Relaxed structures: Hf2Sn

Films of Hf2Sn were cut with (100) or (101) faces. Each has the bulk's composition, and bare surfaces. The in-plane lattice was held at the bulk's, and all atoms relaxed.

The (100) surface of Hf2Sn (I4/mcm), 13.6 Å film, relaxed in r2SCAN (VASP):
24
Lattice="6.8724 0 0 0 5.5848 0 0 0 25.2585" pbc="T T F"
Hf 5.912 0 6.823
Hf 0.961 2.792 6.823
Sn 3.436 1.396 7.176
Sn 3.436 4.189 7.176
Hf 1.135 0 8.628
Hf 5.737 2.792 8.628
Hf 4.461 0 9.781
Hf 2.411 2.792 9.781
Sn 0 1.396 10.965
Sn 0 4.189 10.965
Hf 2.433 0 11.885
Hf 4.439 2.792 11.885
Hf 5.87 0 13.373
Hf 1.003 2.792 13.373
Sn 3.436 1.396 14.294
Sn 3.436 4.189 14.294
Hf 1.025 0 15.477
Hf 5.848 2.792 15.477
Hf 4.571 0 16.63
Hf 2.301 2.792 16.63
Sn 0 1.396 18.082
Sn 0 4.189 18.082
Hf 2.476 0 18.435
Hf 4.397 2.792 18.435

The (100) surface of Hf2Sn (I4/mcm), 13.6 Å film, relaxed in PBEsol (VASP):
24
Lattice="6.8167 0 0 0 5.5552 0 0 0 25.2585" pbc="T T F"
Hf 5.887 0 6.88
Hf 0.929 2.778 6.88
Sn 3.408 1.389 7.211
Sn 3.408 4.166 7.211
Hf 1.146 0 8.665
Hf 5.671 2.778 8.665
Hf 4.423 0 9.798
Hf 2.394 2.778 9.798
Sn 0 1.389 10.975
Sn 0 4.166 10.975
Hf 2.415 0 11.891
Hf 4.402 2.778 11.891
Hf 5.824 0 13.367
Hf 0.993 2.778 13.367
Sn 3.408 1.389 14.284
Sn 3.408 4.166 14.284
Hf 1.014 0 15.46
Hf 5.803 2.778 15.46
Hf 4.554 0 16.594
Hf 2.262 2.778 16.594
Sn 0 1.389 18.048
Sn 0 4.166 18.048
Hf 2.479 0 18.379
Hf 4.338 2.778 18.379

The (101) surface of Hf2Sn (I4/mcm), 12.9 Å film, relaxed in r2SCAN (VASP):
18
Lattice="5.6047 0.0033 0 -1.3944 5.4285 0 0 0 24.6363" pbc="T T F"
Sn 3.449 1.694 6.506
Hf 1.682 4.237 6.76
Hf 0.536 0.774 7.539
Hf -0.709 3.509 8.61
Sn 2.157 2.601 9.074
Hf 3.673 0.14 9.412
Hf 0.502 0.868 10.84
Sn 0.689 3.797 11.195
Hf 3.476 2.961 11.727
Hf 3.557 0.283 12.909
Sn -0.655 4.872 13.441
Hf 0.926 2.372 13.796
Hf 3.36 3.104 15.224
Sn 4.876 0.643 15.562
Hf 0.742 5.16 16.027
Hf 0.892 2.467 17.098
Hf 3.956 4.436 17.877
Sn 3.583 1.55 18.13

The (101) surface of Hf2Sn (I4/mcm), 12.9 Å film, relaxed in PBEsol (VASP):
18
Lattice="5.5632 0.0002 0 -1.387 5.3875 0 0 0 24.6363" pbc="T T F"
Sn 3.424 1.702 6.548
Hf 1.661 4.218 6.795
Hf 0.523 0.758 7.566
Hf -0.694 3.476 8.641
Sn 2.145 2.575 9.09
Hf 3.649 0.134 9.427
Hf 0.498 0.86 10.846
Sn 0.686 3.767 11.205
Hf 3.45 2.931 11.729
Hf 3.528 0.284 12.907
Sn -0.658 4.836 13.431
Hf 0.918 2.356 13.791
Hf 3.329 3.082 15.209
Sn 4.833 0.64 15.547
Hf 0.723 5.127 15.995
Hf 0.893 2.457 17.07
Hf 3.931 4.385 17.841
Sn 3.555 1.513 18.089
